Relaxed structures: In4GaAs2Sb3

Films of In4GaAs2Sb3 with (11-20) faces were cut to different thicknesses. Each has the bulk's composition, and bare surfaces. Indices refer to the conventional cell of the ordered crystal (R3m). The in-plane lattice was held at the bulk's, and all atoms relaxed.

In4GaAs2Sb3 (R3m), relaxed in PBEsol (VASP):
{"group": "R3m", "cell": {"a": 4.437, "c": 54.296}, "sites": [["As", "3a", 0, 0, 0.2525], ["As", "3a", 0, 0, 0.6493], ["Ga", "3a", 0, 0, 0.3982], ["In", "3a", 0, 0, 0.2041], ["In", "3a", 0, 0, 0.6006], ["In", "3a", 0, 0, 0.7997], ["In", "3a", 0, 0, 0.9975], ["Sb", "3a", 0, 0, 0.0497], ["Sb", "3a", 0, 0, 0.447], ["Sb", "3a", 0, 0, 0.8513]]}

The (11-20) surface of In4GaAs2Sb3 (R3m), 4.4 Å film, relaxed in PBEsol (VASP):
20
Lattice="18.2791 0.0005 0 -1.0772 7.6092 0 0 0 15.2186" pbc="T T F"
Sb 7.681 4.663 6.035
Sb 12.076 0.309 6.063
As 4.453 1.63 6.317
Sb 15.118 3.323 6.276
As 0.203 6.324 6.335
In 10.089 5.521 7.236
Ga 14.322 0.996 7.262
In 6.764 2.336 7.335
In 17.617 4.065 7.348
In 2.526 6.979 7.353
In 18.155 0.26 7.87
In 3.064 3.175 7.866
In 6.226 6.141 7.884
In 10.627 1.716 7.982
Ga 13.784 4.801 7.956
As 0.741 2.52 8.884
As 3.914 5.434 8.902
Sb 14.579 7.128 8.943
Sb 8.22 0.858 9.184
Sb 11.538 4.114 9.156

The (11-20) surface of In4GaAs2Sb3 (R3m), 6.7 Å film, relaxed in PBEsol (VASP):
30
Lattice="18.2791 0.0005 0 -1.0772 7.6092 0 0 0 17.4373" pbc="T T F"
Sb 11.96 0.492 6.108
Sb 7.388 5.006 6.103
As 4.182 1.877 6.339
Sb 14.994 3.433 6.305
As 0.025 6.484 6.337
In 10.061 5.511 6.827
In 6.688 2.405 6.875
Ga 14.397 0.945 6.986
In 17.674 4.016 6.985
In 2.506 7.011 6.991
Sb 8.23 0.935 8.719
In 11.076 1.263 8.719
As 0.726 2.502 8.719
In 3.384 2.835 8.719
Sb 11.561 4.056 8.719
Ga 14.234 4.347 8.719
As 3.85 5.503 8.719
In 6.519 5.777 8.719
Sb 14.649 7.035 8.719
In -0.793 7.438 8.719
In 2.506 7.011 10.446
Ga 14.397 0.945 10.451
In 17.674 4.016 10.453
In 6.688 2.405 10.563
In 10.061 5.511 10.61
As 4.182 1.877 11.099
Sb 14.994 3.433 11.133
As 0.025 6.484 11.1
Sb 11.96 0.492 11.329
Sb 7.388 5.006 11.335

The (11-20) surface of In4GaAs2Sb3 (R3m), 8.9 Å film, relaxed in PBEsol (VASP):
40
Lattice="18.2791 0.0005 0 -1.0772 7.6092 0 0 0 19.6559" pbc="T T F"
Sb 11.989 0.476 5.982
Sb 7.408 4.97 5.967
As 4.161 1.849 6.348
Sb 15.016 3.442 6.328
As 0.041 6.463 6.375
In 10.007 5.582 6.894
In 6.628 2.47 6.975
Ga 14.333 0.996 7.077
In 17.629 4.065 7.2
In 2.466 7.039 7.184
In 10.937 1.395 8.451
In 6.46 5.89 8.475
In 3.325 2.914 8.626
Ga 14.108 4.472 8.615
In -0.901 7.533 8.61
Sb 8.15 1.006 8.793
Sb 11.476 4.134 8.793
As 3.843 5.539 8.828
Sb 14.567 7.12 8.815
As 0.696 2.546 8.854
As 4.381 1.734 10.828
Sb 15.106 3.316 10.84
As 0.158 6.351 10.802
Sb 12.014 0.33 10.863
Sb 7.611 4.811 10.863
Ga 14.647 0.667 11.041
In -0.362 3.728 11.046
In 2.787 6.719 11.03
In 6.999 2.085 11.181
In 10.398 5.199 11.205
In 18.168 0.26 12.456
In 3.004 3.234 12.472
Ga 13.794 4.801 12.579
In 6.09 6.274 12.681
In 10.546 1.778 12.762
As 0.579 2.659 13.281
As 3.623 5.654 13.308
Sb 14.478 7.247 13.328
Sb 7.947 1.165 13.689
Sb 11.451 4.281 13.674
